Relaxed structures from a DFT study of interstitial Cu in Ta3N5 (Cmcm)

They can include metastable forms and reference structures, such as a clean host or a free molecule. Learned potentials proposed many of the starting structures, and made any amorphous part.

A periodic cell (CuN50Ta30, charge +1), relaxed in r2SCAN:
81
Lattice="0 -10.2616 0 0 0 10.2984 -9.6807 -5.1308 0" pbc="T T T"
Ta -7.788 -11.694 0.586
Ta -3.824 -11.687 0.583
Ta -9.664 -6.506 0.622
Ta -5.811 -6.485 0.621
Ta -1.957 -6.504 0.624
N -5.808 -12.157 0.773
N -7.739 -7.116 0.756
N -3.892 -7.117 0.75
N -0.036 -7.109 0.759
N -1.911 -1.988 0.759
N -7.716 -9.786 1.243
N -3.907 -9.789 1.242
N -0.01 -9.786 1.224
N -1.948 -4.654 1.225
N -5.807 -4.621 1.208
Cu -5.812 -10.103 1.418
N -7.761 -12.712 2.551
Ta -0.024 -8.252 2.575
Ta -7.757 -8.209 2.597
Ta -3.893 -8.211 2.592
N -1.956 -7.566 2.577
N -5.818 -7.474 2.592
Ta -5.825 -3.121 2.593
Ta -1.946 -3.123 2.582
N -3.873 -2.445 2.568
N -0.001 -2.427 2.582
N -7.73 -9.77 3.919
N -3.891 -9.771 3.92
N -0.01 -9.782 3.926
N -1.93 -4.651 3.927
N -5.811 -4.64 3.927
N -5.816 -12.221 4.379
N -7.752 -7.097 4.401
N -3.877 -7.095 4.397
N -0.005 -7.101 4.378
N -1.944 -1.972 4.387
Ta -7.755 -11.625 4.526
Ta -3.873 -11.627 4.524
Ta -5.811 -6.49 4.543
Ta -1.935 -6.5 4.536
Ta -0.011 -1.367 4.535
Ta -7.746 -8.892 5.767
Ta -3.872 -8.892 5.765
Ta -0.001 -8.895 5.764
Ta -1.935 -3.763 5.768
Ta -5.81 -3.75 5.769
N -7.745 -13.418 5.905
N -9.678 -8.294 5.911
N -5.807 -8.281 5.913
N -1.934 -8.294 5.911
N -3.87 -3.156 5.907
N -7.751 -10.747 6.367
N -3.874 -10.744 6.367
N -5.812 -5.597 6.385
N -1.939 -5.615 6.376
N -0.004 -0.482 6.377
N -9.677 -12.967 7.729
N -5.805 -12.95 7.727
Ta -7.741 -12.276 7.711
Ta -3.854 -12.275 7.709
N -7.741 -7.834 7.723
N -3.868 -7.834 7.726
Ta -9.675 -7.147 7.719
Ta -5.798 -7.142 7.71
Ta -1.919 -7.15 7.718
N -1.93 -2.705 7.726
N -7.78 -10.746 9.065
N -3.831 -10.746 9.066
N -9.668 -5.622 9.073
N -5.815 -5.601 9.061
N -1.942 -5.624 9.073
N -9.673 -8.306 9.537
N -5.811 -8.273 9.522
N -1.944 -8.307 9.538
N -3.867 -3.16 9.542
N -7.75 -13.418 9.557
Ta -7.754 -8.886 9.641
Ta -3.872 -8.883 9.639
Ta -0.015 -8.906 9.674
Ta -5.812 -3.771 9.652
Ta -1.93 -3.778 9.674

A periodic cell (CuN50Ta30, charge +3), relaxed in r2SCAN:
81
Lattice="0 -10.2616 0 0 0 10.2984 -9.6807 -5.1308 0" pbc="T T T"
Ta -7.819 -11.659 0.575
Ta -3.795 -11.652 0.569
Ta -9.669 -6.476 0.622
Ta -5.81 -6.492 0.615
Ta -1.95 -6.479 0.62
N -7.748 -7.091 0.782
N -3.881 -7.083 0.777
N -0.028 -7.08 0.758
N -1.912 -1.958 0.764
N -5.803 -11.771 0.951
N -5.804 -4.546 1.124
N -9.677 -14.887 1.213
N -7.684 -9.771 1.234
N -3.927 -9.765 1.233
N -1.945 -4.629 1.213
Cu -5.809 -9.872 1.497
N -5.812 -7.859 2.458
Ta -9.679 -13.389 2.583
N -7.751 -12.73 2.553
Ta -7.837 -8.207 2.62
Ta -3.801 -8.21 2.619
N -1.907 -7.538 2.577
Ta -5.822 -3.146 2.622
Ta -1.963 -3.127 2.581
N -3.873 -2.459 2.565
N -0.038 -2.399 2.585
N -7.797 -9.782 3.914
N -3.829 -9.781 3.914
N -0.018 -9.773 3.933
N -5.809 -4.673 3.905
N -1.925 -4.642 3.933
N -5.814 -12.255 4.389
N -7.734 -7.083 4.36
N -3.886 -7.082 4.362
N 0.001 -7.099 4.398
N -1.942 -1.969 4.4
Ta -7.759 -11.64 4.517
Ta -3.861 -11.643 4.512
Ta -1.916 -6.483 4.543
Ta -0.022 -1.356 4.54
Ta -5.809 -6.495 4.602
Ta -7.756 -8.901 5.744
Ta -3.857 -8.901 5.746
Ta 0 -8.884 5.767
Ta -1.932 -3.753 5.769
Ta -5.807 -3.732 5.756
N -7.742 -13.417 5.911
N -9.673 -8.277 5.911
N -5.807 -8.3 5.907
N -1.937 -8.28 5.917
N -3.869 -3.154 5.906
N -7.725 -10.742 6.355
N -3.887 -10.74 6.356
N -5.81 -5.623 6.364
N -1.923 -5.606 6.377
N -0.004 -0.474 6.377
N -9.664 -12.946 7.736
N -5.802 -12.95 7.694
Ta -7.735 -12.244 7.702
Ta -3.853 -12.241 7.699
N -7.748 -7.847 7.731
N -3.862 -7.848 7.73
Ta -5.796 -7.188 7.698
Ta -1.901 -7.126 7.713
N -1.943 -2.685 7.732
Ta -0.012 -1.993 7.711
N -5.81 -5.646 9.028
N -7.839 -10.714 9.053
N -3.772 -10.709 9.054
N -9.642 -5.602 9.068
N -1.976 -5.599 9.067
N -1.918 -8.281 9.55
Ta -5.811 -3.838 9.542
N -7.696 -13.365 9.583
Ta -7.791 -8.851 9.586
Ta -3.835 -8.844 9.59
N -5.808 -8.25 9.566
N -0.016 -3.155 9.55
N -3.917 -3.099 9.578
Ta -9.671 -14.017 9.667
Ta -1.953 -3.754 9.671

A periodic cell (CuN50Ta30, charge +2, atomic moments summing to 0.8 μB), relaxed in r2SCAN:
81
Lattice="0 -10.2616 0 0 0 10.2984 -9.6807 -5.1308 0" pbc="T T T"
Ta -7.824 -11.69 0.573
Ta -3.795 -11.686 0.572
Ta -9.658 -6.501 0.624
Ta -5.808 -6.495 0.627
Ta -1.957 -6.498 0.619
N -5.81 -12.052 0.82
N -7.739 -7.118 0.764
N -3.884 -7.115 0.76
N -0.038 -7.11 0.758
N -1.906 -1.984 0.761
N -9.673 -14.912 1.219
N -7.694 -9.789 1.237
N -3.938 -9.788 1.238
N -1.95 -4.65 1.222
N -5.807 -4.598 1.179
Cu -5.818 -10.083 1.466
N -7.754 -12.708 2.559
Ta -0.009 -8.262 2.584
Ta -7.79 -8.201 2.617
Ta -3.848 -8.203 2.611
N -5.815 -7.584 2.562
N -1.932 -7.561 2.578
Ta -5.82 -3.13 2.603
Ta -1.952 -3.13 2.585
N -3.872 -2.443 2.563
N -0.016 -2.421 2.583
N -7.732 -9.775 3.912
N -3.879 -9.776 3.912
N -0.009 -9.782 3.929
N -5.809 -4.655 3.921
N -1.925 -4.652 3.93
N -5.813 -12.236 4.38
N -7.749 -7.095 4.393
N -3.876 -7.094 4.393
N -0.001 -7.105 4.387
N -1.944 -1.975 4.391
Ta -7.754 -11.634 4.521
Ta -3.867 -11.635 4.522
Ta -1.925 -6.497 4.538
Ta -0.017 -1.367 4.54
Ta -5.81 -6.497 4.553
Ta -7.75 -8.895 5.766
Ta -3.87 -8.896 5.761
Ta -0.002 -8.896 5.769
Ta -5.811 -3.751 5.767
Ta -1.937 -3.763 5.771
N -7.744 -13.418 5.907
N -5.808 -8.291 5.913
N -1.937 -8.294 5.915
N -3.874 -3.158 5.909
N 0.001 -3.161 5.911
N -7.752 -10.745 6.36
N -3.88 -10.745 6.362
N -5.816 -5.614 6.374
N -1.937 -5.616 6.376
N -0.009 -0.484 6.379
N -9.674 -12.965 7.731
N -5.808 -12.95 7.719
Ta -7.742 -12.266 7.704
Ta -3.861 -12.267 7.703
N -7.746 -7.846 7.727
N -3.871 -7.841 7.728
Ta -5.801 -7.159 7.707
Ta -1.914 -7.146 7.713
N -1.94 -2.703 7.729
Ta -0.009 -2.014 7.716
N -7.802 -10.737 9.063
N -3.813 -10.736 9.065
N -9.666 -5.622 9.073
N -5.815 -5.612 9.053
N -1.953 -5.621 9.071
N -5.811 -8.27 9.546
N -1.936 -8.304 9.54
N -0.004 -3.173 9.542
N -7.735 -13.401 9.561
Ta -7.773 -8.874 9.615
Ta -3.856 -8.871 9.616
Ta -5.815 -3.798 9.62
N -3.884 -3.141 9.559
Ta -0.011 -8.909 9.669
Ta -1.939 -3.778 9.674

A periodic cell (CuN50Ta30, charge +3), relaxed in r2SCAN:
81
Lattice="0 -10.2616 0 0 0 10.2984 -9.6807 -5.1308 0" pbc="T T T"
Ta -7.736 -11.665 0.619
Ta -3.859 -11.694 0.612
Ta -9.664 -6.535 0.622
Ta -5.8 -6.526 0.609
Ta -1.917 -6.524 0.607
N -9.673 -12.266 0.758
N -5.797 -12.272 0.755
N -7.73 -7.137 0.762
N -3.861 -7.131 0.765
N -1.925 -2.009 0.755
N -9.665 -14.943 1.228
N -7.748 -9.813 1.23
N -3.865 -9.808 1.221
N -5.792 -4.682 1.212
N -1.945 -4.68 1.211
Ta -5.814 -3.166 2.549
Ta -1.926 -3.166 2.548
Ta -9.657 -13.418 2.559
N -7.728 -12.729 2.579
Ta -7.757 -8.285 2.561
Ta -3.869 -8.256 2.561
N -5.801 -7.581 2.58
N -1.923 -7.576 2.577
N -3.864 -2.459 2.556
N 0 -2.463 2.582
N -7.694 -9.809 3.923
N -3.846 -9.798 3.894
N -0.007 -9.806 3.922
N -5.857 -4.695 3.916
N -1.839 -4.693 3.912
N -9.664 -12.257 4.393
N -5.775 -12.296 4.408
Ta -3.858 -11.615 4.43
N -3.863 -7.158 4.402
N -7.742 -7.123 4.388
Ta -1.888 -6.557 4.441
N -1.953 -2.038 4.415
Ta -7.728 -11.652 4.52
Ta -5.825 -6.56 4.454
Ta -9.67 -6.522 4.513
Ta -5.88 -3.744 5.726
Ta -1.839 -3.742 5.726
Ta -7.711 -8.933 5.769
Ta -3.86 -8.928 5.776
Ta -0.007 -8.933 5.772
N -7.764 -13.447 5.911
N -9.631 -8.314 5.907
N -5.784 -8.313 5.92
N -1.928 -8.305 5.927
N -3.86 -3.458 6.005
N -3.872 -10.842 6.305
N -7.732 -10.78 6.364
N -5.75 -5.636 6.39
N -1.993 -5.637 6.38
N -0.016 -0.519 6.364
Cu -3.866 -5.421 6.628
N -9.646 -13.009 7.733
N -5.794 -12.978 7.707
Ta -7.717 -12.294 7.735
N -7.75 -7.874 7.729
N -3.858 -7.713 7.663
Ta -9.666 -7.162 7.734
N -1.92 -2.717 7.703
Ta -3.85 -12.275 7.755
Ta -5.846 -7.218 7.774
Ta -1.862 -7.218 7.774
N -7.735 -10.775 9.077
N -3.852 -10.754 9.06
N -9.653 -5.644 9.078
N -5.797 -5.645 9.062
N -1.908 -5.643 9.058
N -7.727 -13.451 9.542
N -9.672 -8.32 9.541
N -5.789 -8.336 9.53
N -1.93 -8.335 9.53
N -3.859 -3.167 9.532
Ta -9.654 -14.062 9.683
Ta -7.75 -8.93 9.689
Ta -3.862 -8.929 9.739
Ta -5.809 -3.78 9.669
Ta -1.915 -3.78 9.667

A periodic cell (CuN50Ta30, charge +2, atomic moments summing to 0.8 μB), relaxed in r2SCAN:
81
Lattice="0 -10.2616 0 0 0 10.2984 -9.6807 -5.1308 0" pbc="T T T"
Ta -7.71 -11.646 0.621
Ta -3.857 -11.639 0.608
Ta -9.652 -6.508 0.586
Ta -5.767 -6.508 0.604
Ta -1.915 -6.516 0.624
N -7.718 -7.104 0.748
N -1.911 -1.972 0.749
N -9.655 -12.248 0.764
N -5.787 -12.245 0.754
N -3.843 -7.114 0.755
N -9.66 -14.929 1.224
N -7.734 -9.786 1.232
N -3.859 -9.792 1.215
N -5.78 -4.662 1.216
N -1.906 -4.655 1.233
Ta -9.663 -13.411 2.542
Ta -7.691 -8.214 2.528
Ta -1.954 -3.081 2.527
N -7.717 -12.719 2.583
Ta -3.853 -8.272 2.559
N -9.656 -7.59 2.582
N -5.776 -7.569 2.565
N -1.916 -7.587 2.586
Ta -5.797 -3.142 2.555
N -3.859 -2.433 2.561
Cu -9.649 -10.097 3.68
N -7.769 -9.801 3.904
N -3.828 -9.791 3.925
N -5.784 -4.661 3.925
N -1.844 -4.67 3.908
N -9.646 -14.875 3.964
N -9.655 -12.081 4.331
N -5.749 -12.255 4.38
N -7.73 -7.129 4.381
N -3.883 -7.124 4.383
N -1.902 -2 4.376
Ta -3.823 -11.64 4.523
Ta -9.654 -6.505 4.517
Ta -5.803 -6.509 4.524
Ta -7.638 -11.699 4.57
Ta -1.986 -6.57 4.568
Ta -9.656 -14.066 5.824
Ta -7.698 -8.883 5.822
Ta -3.852 -8.919 5.772
Ta -5.779 -3.792 5.771
Ta -1.935 -3.756 5.827
N -7.725 -13.415 5.891
N -9.652 -8.283 5.902
N -5.779 -8.313 5.907
N -1.898 -8.281 5.886
N -3.846 -3.181 5.903
N -3.833 -10.764 6.37
N -7.66 -10.748 6.376
N -9.666 -5.624 6.391
N -5.807 -5.633 6.371
N -1.976 -5.618 6.378
N -9.652 -12.965 7.725
N -5.783 -12.974 7.715
Ta -7.702 -12.278 7.74
Ta -3.851 -12.284 7.73
N -7.715 -7.852 7.717
N -3.837 -7.845 7.713
Ta -9.646 -7.168 7.735
Ta -5.759 -7.157 7.73
Ta -1.905 -7.145 7.742
N -1.91 -2.723 7.716
N -7.718 -10.754 9.079
N -3.847 -10.755 9.064
N -9.652 -5.621 9.069
N -5.772 -5.625 9.063
N -1.901 -5.624 9.08
N -7.717 -13.427 9.539
N -9.655 -8.301 9.531
N -5.783 -8.303 9.532
N -1.909 -8.297 9.539
N -3.845 -3.173 9.534
Ta -9.656 -14.015 9.675
Ta -7.72 -8.904 9.679
Ta -3.85 -8.904 9.671
Ta -5.782 -3.774 9.673
Ta -1.916 -3.774 9.679

A periodic cell (CuN50Ta30, charge +1), relaxed in r2SCAN:
81
Lattice="0 -10.2616 0 0 0 10.2984 -9.6807 -5.1308 0" pbc="T T T"
Ta -7.764 -11.68 0.586
Ta -3.845 -11.682 0.582
Ta -9.669 -6.504 0.608
Ta -5.807 -6.497 0.6
Ta -1.944 -6.507 0.609
N -5.808 -12.248 0.734
N -7.743 -7.123 0.746
N -3.879 -7.122 0.745
N -0.012 -7.109 0.743
N -1.926 -1.982 0.743
N -9.677 -14.915 1.214
N -7.731 -9.795 1.235
N -3.892 -9.797 1.233
N -5.81 -4.653 1.208
N -1.948 -4.656 1.212
Cu -5.812 -9.832 1.313
N -7.749 -12.703 2.553
Ta -0.008 -8.251 2.566
Ta -7.778 -8.208 2.598
Ta -3.864 -8.208 2.595
N -5.815 -7.551 2.572
N -1.933 -7.559 2.565
Ta -5.82 -3.131 2.566
Ta -1.953 -3.122 2.566
N -3.878 -2.441 2.555
N -0.016 -2.424 2.567
N -7.746 -9.771 3.913
N -3.865 -9.772 3.911
N -0.004 -9.78 3.915
N -5.807 -4.653 3.913
N -1.926 -4.65 3.914
N -9.679 -12.233 4.374
N -5.812 -12.233 4.367
N -7.753 -7.092 4.383
N -3.87 -7.091 4.38
N -1.944 -1.973 4.375
Ta -7.744 -11.628 4.516
Ta -3.874 -11.629 4.514
Ta -5.81 -6.497 4.534
Ta -1.924 -6.495 4.529
Ta -0.015 -1.364 4.528
Ta -9.678 -14.022 5.755
Ta -7.743 -8.895 5.758
Ta -3.867 -8.895 5.756
Ta -5.805 -3.756 5.754
Ta -1.932 -3.762 5.755
N -7.739 -13.421 5.896
N -9.676 -8.293 5.9
N -5.803 -8.289 5.9
N -1.931 -8.292 5.901
N -3.868 -3.159 5.894
N -7.736 -10.746 6.357
N -3.883 -10.746 6.356
N -5.808 -5.61 6.366
N -1.93 -5.614 6.365
N -0.009 -0.482 6.366
N -9.671 -12.964 7.713
N -5.8 -12.969 7.712
Ta -7.732 -12.281 7.701
Ta -3.855 -12.282 7.699
N -7.739 -7.837 7.716
N -3.862 -7.837 7.716
Ta -9.676 -7.148 7.707
Ta -5.793 -7.148 7.704
Ta -1.912 -7.149 7.709
N -1.929 -2.704 7.711
N -7.766 -10.752 9.057
N -3.84 -10.753 9.055
N -9.672 -5.623 9.061
N -5.806 -5.621 9.056
N -1.933 -5.624 9.062
N -7.744 -13.428 9.526
N -9.678 -8.304 9.525
N -5.805 -8.304 9.512
N -1.933 -8.305 9.525
N -3.866 -3.168 9.523
Ta -7.76 -8.89 9.624
Ta -3.859 -8.89 9.622
Ta -0.003 -8.906 9.664
Ta -5.81 -3.769 9.65
Ta -1.935 -3.776 9.664

A periodic cell (CuN50Ta30, charge +1), relaxed in r2SCAN:
81
Lattice="0 -10.2616 0 0 0 10.2984 -9.6807 -5.1308 0" pbc="T T T"
Ta -7.74 -11.631 0.626
Ta -3.85 -11.627 0.621
Ta -9.673 -6.459 0.636
Ta -5.802 -6.466 0.623
Ta -1.926 -6.463 0.64
N -5.8 -12.257 0.751
N -9.67 -12.204 0.77
N -7.751 -7.079 0.783
N -3.86 -7.072 0.782
N -1.934 -1.946 0.77
N -9.676 -14.873 1.244
N -5.805 -4.636 1.247
N -1.937 -4.613 1.243
N -7.75 -9.764 1.261
N -3.853 -9.76 1.261
Cu -5.8 -9.57 1.382
Ta -9.669 -13.342 2.592
N -7.731 -12.657 2.587
Ta -7.802 -8.167 2.635
Ta -3.829 -8.164 2.633
N -5.81 -7.64 2.561
N -1.905 -7.51 2.595
Ta -5.811 -3.102 2.588
Ta -1.956 -3.081 2.592
N -3.877 -2.395 2.587
N -0.03 -2.373 2.597
N -9.679 -14.868 3.946
N -7.765 -9.735 3.947
N -3.833 -9.733 3.946
N -5.801 -4.628 3.939
N -1.917 -4.606 3.945
N -9.667 -12.195 4.409
N -5.804 -12.209 4.404
N -7.747 -7.048 4.399
N -3.865 -7.046 4.398
N -1.941 -1.933 4.411
Ta -7.736 -11.592 4.55
Ta -3.866 -11.591 4.548
Ta -5.804 -6.459 4.587
Ta -1.91 -6.45 4.558
Ta -0.014 -1.32 4.558
Ta -9.676 -13.979 5.786
Ta -7.742 -8.864 5.787
Ta -3.862 -8.86 5.785
Ta -5.801 -3.714 5.78
Ta -1.927 -3.719 5.787
N -7.735 -13.385 5.927
N -5.802 -8.257 5.932
N -9.67 -8.248 5.93
N -1.929 -8.247 5.931
N -3.863 -3.121 5.924
N -7.728 -10.709 6.391
N -3.888 -10.706 6.388
N -5.808 -5.588 6.39
N -1.924 -5.571 6.396
N -0.008 -0.439 6.395
N -9.669 -12.919 7.742
N -5.798 -12.945 7.737
Ta -7.725 -12.245 7.736
Ta -3.852 -12.244 7.733
Ta -9.675 -7.105 7.738
Ta -5.793 -7.123 7.748
Ta -1.905 -7.102 7.739
N -1.928 -2.659 7.738
N -7.738 -7.804 7.755
N -3.861 -7.802 7.755
N -7.746 -10.717 9.088
N -3.837 -10.715 9.083
N -9.672 -5.582 9.091
N -5.8 -5.6 9.091
N -1.924 -5.582 9.092
N -7.738 -13.395 9.548
N -3.865 -3.131 9.545
Ta -3.838 -8.854 9.65
N -5.801 -8.296 9.571
N -1.92 -8.258 9.556
N -0.003 -3.131 9.553
Ta -9.674 -13.994 9.694
Ta -7.773 -8.858 9.653
Ta -5.805 -3.728 9.684
Ta -1.939 -3.735 9.695

A periodic cell (CuN100Ta60, charge +1), relaxed in r2SCAN:
161
Lattice="5.8084 -5.1308 10.2984 5.8084 -5.1308 -10.2984 13.553 5.1308 0" pbc="T T T"
Ta 15.492 -1.369 -9.681
N 13.554 -1.965 -9.539
N 5.816 -4.649 -9.076
Ta 9.681 -3.105 -7.724
Ta 13.549 -3.107 -7.725
N 11.62 -2.416 -7.726
N 15.49 -2.427 -7.727
N 5.807 -4.644 -6.375
N 9.683 -4.637 -6.373
N 13.554 -4.642 -6.374
N 15.494 0.485 -6.377
N 9.683 -1.962 -5.91
N 13.554 -1.966 -5.912
N 17.423 -1.968 -5.911
N 21.294 -1.961 -5.903
Ta 9.682 -6.483 -5.758
Ta 7.746 -1.367 -5.768
Ta 11.618 -1.367 -5.766
Ta 15.488 -1.367 -5.77
Ta 19.354 -1.362 -5.765
Ta 5.809 -3.756 -4.537
Ta 9.68 -3.754 -4.529
Ta 13.551 -3.757 -4.532
Ta 17.427 -3.758 -4.533
Ta 15.491 1.372 -4.538
N 3.873 -3.156 -4.39
N 7.743 -3.154 -4.388
N 15.489 -3.154 -4.387
N 19.364 -3.156 -4.386
N 11.617 -3.15 -4.39
N 13.555 1.979 -4.397
N 9.682 -5.602 -3.916
N 13.558 -5.608 -3.923
N 7.749 -0.477 -3.924
N 11.62 -0.474 -3.926
N 15.491 -0.479 -3.927
N 19.355 -0.477 -3.924
N 11.621 -7.831 -2.577
Ta 9.69 -7.145 -2.574
Ta 13.561 -7.149 -2.578
N 5.809 -2.701 -2.57
N 9.679 -2.693 -2.574
N 13.55 -2.699 -2.573
N 17.425 -2.686 -2.573
N 21.301 -2.701 -2.575
Ta 3.875 -2.008 -2.583
Ta 7.753 -2.007 -2.578
Ta 11.619 -2.011 -2.576
Ta 15.487 -2.01 -2.585
Ta 19.371 -2.012 -2.585
N 11.617 2.43 -2.578
N 15.486 2.429 -2.573
Ta 13.551 3.12 -2.582
N 9.691 -5.613 -1.223
N 13.552 -5.615 -1.229
N 17.43 -5.603 -1.233
N 21.308 -5.616 -1.232
N 3.879 -0.476 -1.23
N 7.739 -0.478 -1.223
N 11.608 -0.48 -1.225
N 15.445 -0.477 -1.228
N 19.41 -0.477 -1.227
N 9.691 -8.293 -0.766
N 13.56 -8.287 -0.763
N 3.871 -3.162 -0.778
N 7.741 -3.162 -0.761
N 11.609 -3.16 -0.766
N 15.485 -3.156 -0.754
N 19.369 -3.156 -0.756
N 9.679 1.973 -0.764
N 13.553 1.967 -0.763
Ta 5.818 -3.746 -0.654
Ta 15.475 1.382 -0.654
Ta 11.627 -8.893 -0.622
Ta 9.679 -3.764 -0.621
Ta 13.536 -3.77 -0.627
Ta 17.427 -3.766 -0.643
Ta 21.317 -3.771 -0.627
Ta 7.742 1.375 -0.62
Ta 11.61 1.37 -0.619
Ta 9.703 -6.497 0.619
Ta 13.561 -6.499 0.619
Ta 17.43 -6.494 0.621
Ta 3.872 -1.355 0.614
Ta 7.739 -1.363 0.618
Ta 11.596 -1.364 0.618
Ta 15.439 -1.425 0.585
Ta 19.412 -1.422 0.582
Ta 13.555 3.764 0.616
N 11.626 -7.104 0.759
N 15.496 -7.094 0.759
N 5.803 -1.985 0.754
N 9.67 -1.97 0.758
N 13.526 -1.975 0.757
N 21.324 -1.976 0.757
N 17.426 -1.903 0.763
N 15.492 3.147 0.754
N 11.621 3.16 0.758
N 5.777 -4.657 1.243
N 9.683 -4.646 1.225
N 13.545 -4.646 1.219
N 17.428 -4.623 1.202
N 21.305 -4.648 1.218
N 3.876 0.49 1.224
N 7.734 0.487 1.224
N 11.608 0.486 1.225
N 15.51 0.474 1.241
Cu 17.419 0.161 1.438
Ta 11.62 -8.243 2.573
N 9.689 -7.56 2.575
N 13.558 -7.556 2.574
Ta 5.812 -3.073 2.596
Ta 9.677 -3.111 2.575
Ta 13.542 -3.119 2.578
Ta 17.423 -3.121 2.587
Ta 21.305 -3.119 2.576
N 3.873 -2.366 2.588
N 7.743 -2.42 2.576
N 11.611 -2.428 2.574
N 15.485 -2.439 2.557
N 19.369 -2.437 2.561
Ta 11.612 2.022 2.573
Ta 15.481 2.058 2.595
N 13.554 2.71 2.576
N 5.796 -4.635 3.918
N 9.682 -4.644 3.922
N 13.548 -4.646 3.923
N 17.428 -4.642 3.919
N 11.618 0.489 3.924
N 15.503 0.496 3.919
N 11.619 -7.099 4.387
N 5.812 -1.96 4.396
N 9.682 -1.967 4.388
N 13.554 -1.964 4.382
N 17.425 -1.96 4.375
N 21.299 -1.966 4.383
Ta 9.684 -6.496 4.525
Ta 7.752 -1.359 4.536
Ta 11.617 -1.362 4.528
Ta 15.485 -1.36 4.529
Ta 19.367 -1.362 4.524
Ta 5.811 -3.756 5.772
Ta 9.682 -3.757 5.764
Ta 13.556 -3.758 5.765
Ta 17.428 -3.756 5.768
Ta 15.495 1.374 5.772
N 3.876 -3.152 5.91
N 7.747 -3.158 5.908
N 11.62 -3.156 5.905
N 15.493 -3.153 5.901
N 9.684 -5.61 6.371
N 11.618 -0.478 6.373
N 15.486 -0.481 6.366
N 19.367 -0.481 6.368
N 9.685 -2.698 7.72
N 13.554 -2.699 7.72
Ta 11.623 -2.017 7.715
Ta 15.492 -2.019 7.718
N 19.369 -0.484 9.071
N 11.62 -3.141 9.537
Ta 9.685 -3.755 9.676
